Computed properties of PbZn2S3 (P3m1)

PbZn2S3 was derived from PbCd2S3 (P3m1; itself made from CdS by substitution) by replacing Cd by Zn.

How was it computed?
The geometry is from HSE06 (VASP, 450 eV cutoff) under symmetry constraints. Single-point runs followed with GLLB-SC (GPAW). Values from r2SCAN (VASP) and the machine-learned potential MACE-MPA-0 follow a separate relaxation.

Computing times, on virtual CPUs of a shared Intel Xeon server
Method | k-points | One run
HSE06 (VASP) | 5×5×2 | not given
r2SCAN (VASP) | 7×7×2 | not given
GLLB-SC (GPAW) | 7×7×2 | 54 s on 2 CPUs
MS0 (VASP) | 7×7×2 | not given
DD-PBE0 (VASP) | 4×4×1 | not given
MACE-MPA-0 | n/a | under 1 s on 1 CPU
One run is the wall time to compute the 6-atom cell from scratch, at fixed geometry with those k-points, plus any analysis of its bands, orbitals and charges, which differs between methods. One run of DD-PBE0 (VASP) leaves out the run for its permittivity. Semilocal runs correct the energies, forces and stresses of HSE06 (VASP) for a coarse k-mesh, and a single run's time leaves them out.

A machine-learned potential finds that this structure, once disturbed, distorts and gains at least 57 meV per atom. Spin-orbit coupling is left out of the properties listed below, though the crystal holds Pb. The formation energy's elemental references include the S8 molecule. The HSE06 k-mesh is coarse, which can put its gap about 0.05 eV off.

Where are the atoms?
The crystal is trigonal (P3m1). Its primitive cell in POSCAR format:
PbZn2S3
1.0
3.9168 0 0
-1.9584 3.392 0
0 0 10.9444
S Zn Pb
3 2 1
Direct
0 0 0.7495
0.6667 0.3333 0.468
0.3333 0.6667 0.0353
0 0 0.9734
0.6667 0.3333 0.6931
0.3333 0.6667 0.3307

Zn has 4 S at 2.34 to 2.46 Å; Pb has 4 S at 2.71 to 3.23 Å.

What does the calculation predict?
Method | Band gap (eV) | Formation energy (eV/atom) | Volume per atom (Å³) | Harmonic-mean hole mass (m_e)
HSE06 | 1.64 | −0.682 | 24.23 | 0.59
r2SCAN | 1.07 | −0.744 | 23.72 | 0.60
MACE-MPA-0 | n/a | −0.604 | 24.38 | n/a
GLLB-SC | 2.16 | n/a | n/a | 0.68

In HSE06 the gap is indirect.

What is known of its stability?
At 0 K, MACE-MPA-0 finds it unstable against strain.